Computed properties of HfSi5Ge6 (C2)

This crystal was built from SnSi5Ge6 (C2; itself made from SiGe by substitution) by replacing Sn by Pb, then replacing Pb by Hf.

Structure relaxed by PBEsol in our DFT code. Also run on that structure: the hybrid HSE06@PBE (GPAW). Relaxed separately: the machine-learned potential SevenNet-l3i5.

Computing times, on virtual CPUs of a shared Intel Xeon (Granite Rapids) server
Method | k-points | One run
PBEsol (our DFT code) | 6×6×4 | 2.7 min on 2 CPUs
r2SCAN (our DFT code) | 6×6×4 | 4.1 min on 2 CPUs
HSE06@PBE (GPAW) | 3×3×2 | not given
SevenNet-l3i5 | n/a | under 1 s on 1 CPU
One run is the wall time to compute the 12-atom cell from scratch, at fixed geometry with those k-points, plus any analysis of its bands, orbitals and charges, which differs between methods.

The HSE06@PBE k-mesh misses a band edge, which was reached by a step of 0.23 eV along the PBEsol bands.

Property | PBEsol | HSE06@PBE | SevenNet-l3i5
Band gap (eV) | 0.29 | 0.92 | n/a
Formation energy (eV/atom) | 0.183 | n/a | 0.138
Volume per atom (Å³) | 22.46 | n/a | 22.73
Bulk modulus (GPa) | n/a | n/a | 73
Highest TO phonon at Γ (cm⁻¹) | 387 | n/a | 361

The tight-binding model GFN1-xTB has no result, as it failed a test of convergence.

At 0 K, PBEsol finds no imaginary vibration at the zone centre. In PBEsol it is unstable against its elements.

The crystal is monoclinic (C2). Its primitive cell in extended XYZ format, in Å:
12
Lattice="-1.9709 6.0073 -2.8405 -1.9709 6.0073 2.8405 7.8979 -0.0038 0" pbc="T T T"
Si 1.933 9.977 0.95
Si -1.92 9.998 0.948
Si 1.978 6.005 0.928
Si 2.024 2.034 0.95
Si 5.877 2.013 0.948
Ge 3.941 9.861 -0.345
Ge 0.026 10.005 -0.511
Ge 0.08 6.023 -0.594
Ge 3.876 5.987 -0.594
Ge 3.93 2.006 -0.511
Ge 0.015 2.15 -0.345
Hf -1.971 6.007 1.013

Hf has 4 Ge at 2.61 Å; Si has 4 Ge at 2.39 to 2.45 Å.